Sb3GaSe4Te2 (Cm)

The starting structure is that of Sb2Se2Te (R3m), with 1/4 of the Sb replaced by Ga in one ordered arrangement.

Method
Structure relaxed by PBE+D3(BJ) in a DFT program. Also run on that structure: r2SCAN+D4. Relaxed separately: the machine-learned potential PET-MAD-S 1.6+D3(BJ).

Computing times, on virtual CPUs of a shared Intel Xeon (Granite Rapids) server
Method | k-points | One run
PBE+D3(BJ) | 6×4×6 | 2.5 min on 2 CPUs
r2SCAN+D4 | 6×4×6 | 5.3 min on 1 CPU
PET-MAD-S 1.6+D3(BJ) | n/a | under 1 s on 1 CPU
One run is the wall time to compute the 10-atom cell from scratch, at fixed geometry with those k-points, plus any analysis of its bands, orbitals and charges, which differs between methods.

Spin-orbit coupling is left out of the properties listed below, though the crystal holds Te.

Properties
Property | Method and value
Band gap (eV) | PBE+D3(BJ) gives 0.04, r2SCAN+D4 gives 0.18
Formation energy (eV/atom) | PBE+D3(BJ) gives −0.248, PET-MAD-S 1.6+D3(BJ) gives −0.289
Volume per atom (Å³) | PBE+D3(BJ) gives 26.62, PET-MAD-S 1.6+D3(BJ) gives 27.32

Stability
At 0 K, PET-MAD-S 1.6+D3(BJ) finds it unstable, with imaginary vibration at the zone centre (down to 33i cm⁻¹).

Structure
The crystal is monoclinic (Cm). Its primitive cell in extended XYZ format, in Å:
10
Lattice="0 4.031 0 -0.7962 0 6.9292 9.5316 -2.0155 -0.0123" pbc="T T T"
Ga 7.174 0 5.536
Se 8.724 2.015 6.818
Se 6.327 0 0.621
Se -0.403 2.015 3.603
Se 5.982 2.015 4.394
Sb 7.6 2.015 2.085
Sb 1.753 2.015 1.369
Sb 1.345 0 4.863
Te 3.406 0 2.737
Te 3.013 2.015 6.222

Ga has 6 Se at 2.60 to 2.85 Å.